Relaxed structures: CuRhO2

In CuRhO2, a fraction x of the Rh atoms was replaced by Al. Every composition used one cell of 12 atoms with 3 of these sites, and the atoms and the lattice relaxed.

CuRhO2 (C2/m), relaxed in PBEsol (VASP):
{"group": "C2/m", "cell": {"a": 5.319, "b": 3.071, "c": 5.921, "beta": 107.4}, "sites": [["Cu", "2a", 0, 0, 0], ["O", "4i", 0.1078, 0, 0.3234], ["Rh", "2d", 0, 0.5, 0.5]]}

CuRhO2 (C2/m), relaxed in LDA (GPAW):
{"group": "C2/m", "cell": {"a": 5.282, "b": 3.049, "c": 5.87, "beta": 107.39}, "sites": [["Cu", "2a", 0, 0, 0], ["O", "4i", 0.108, 0, 0.3234], ["Rh", "2d", 0, 0.5, 0.5]]}

Cu3AlRh2O6 (C2/m), relaxed in LDA (GPAW):
{"group": "C2/m", "cell": {"a": 5.151, "b": 8.917, "c": 5.867, "beta": 107.04}, "sites": [["Al", "2c", 0, 0, 0.5], ["Cu", "2b", 0, 0.5, 0], ["Cu", "4g", 0, 0.1645, 0], ["O", "4i", 0.1239, 0.5, 0.3239], ["O", "8j", 0.1002, 0.1592, 0.324], ["Rh", "4h", 0, 0.3334, 0.5]]}
